Ga3Al2BAs6 (P3m1)

The starting structure is that of GaAs (F-43m), with 1/3 of the Ga replaced by Al and 1/6 of the Ga replaced by B in one ordered arrangement.

Method
The geometry is from HSE06 (our DFT code, 420 eV cutoff) under symmetry constraints. Values from r2SCAN (our DFT code) and the machine-learned potential PET-OMAD-S follow a separate relaxation.

Computing times, on virtual CPUs of a shared AMD EPYC server
Method | k-points | One run
HSE06 (our DFT code) | 7×7×1 | 73 s on 2 CPUs
r2SCAN (our DFT code) | 7×7×1 | 37 s on 1 CPU
M11-L (VASP) | 7×7×1 | not given
MS2 (GPAW) | 7×7×1 | not given
CAM-B3LYP (our DFT code) | 4×4×1 | 1.8 min on 1 CPU
PET-OMAD-S | n/a | under 1 s on 1 CPU
One run is the wall time to compute the 12-atom cell from scratch, at fixed geometry with those k-points, plus any analysis of its bands, orbitals and charges, which differs between methods. Semilocal runs correct the energies, forces and stresses of CAM-B3LYP (our DFT code) for a coarse k-mesh, and a single run's time leaves them out.

Structure
The crystal is trigonal (P3m1). Its primitive cell in POSCAR format:
Ga3Al2BAs6
1.0
-1.9604 -3.3955 0
3.9208 0 0
0 0 19.2852
B Al Ga As
1 2 3 6
Direct
0 0 0.5046
0.3333 0.6667 0.1715
0.6667 0.3333 0.3437
0 0 0.9997
0.3333 0.6667 0.6562
0.6667 0.3333 0.8279
0 0 0.1268
0.3333 0.6667 0.2987
0.6667 0.3333 0.4716
0 0 0.6115
0.3333 0.6667 0.783
0.6667 0.3333 0.9549

Properties
Property | Method and value
Band gap (eV) | HSE06 gives 0.69, r2SCAN gives 0.33
Formation energy (eV/atom) | HSE06 gives −0.338, r2SCAN gives −0.343, PET-OMAD-S gives −0.196
Volume per atom (Å³) | HSE06 gives 21.40, r2SCAN gives 21.33, PET-OMAD-S gives 21.24
Bulk modulus (GPa) | PET-OMAD-S gives 72

In HSE06 the gap is direct. CAM-B3LYP typically makes a semiconductor's gap 2.5 eV too wide. The hybrid CAM-B3LYP in our DFT code disagrees on the band gap, giving 3.33 eV. All-electron LDA (VWN) in the program FLEUR disagrees on the band gap, giving 0.06 eV.

Stability
At 0 K, HSE06 finds no imaginary vibration at the zone centre.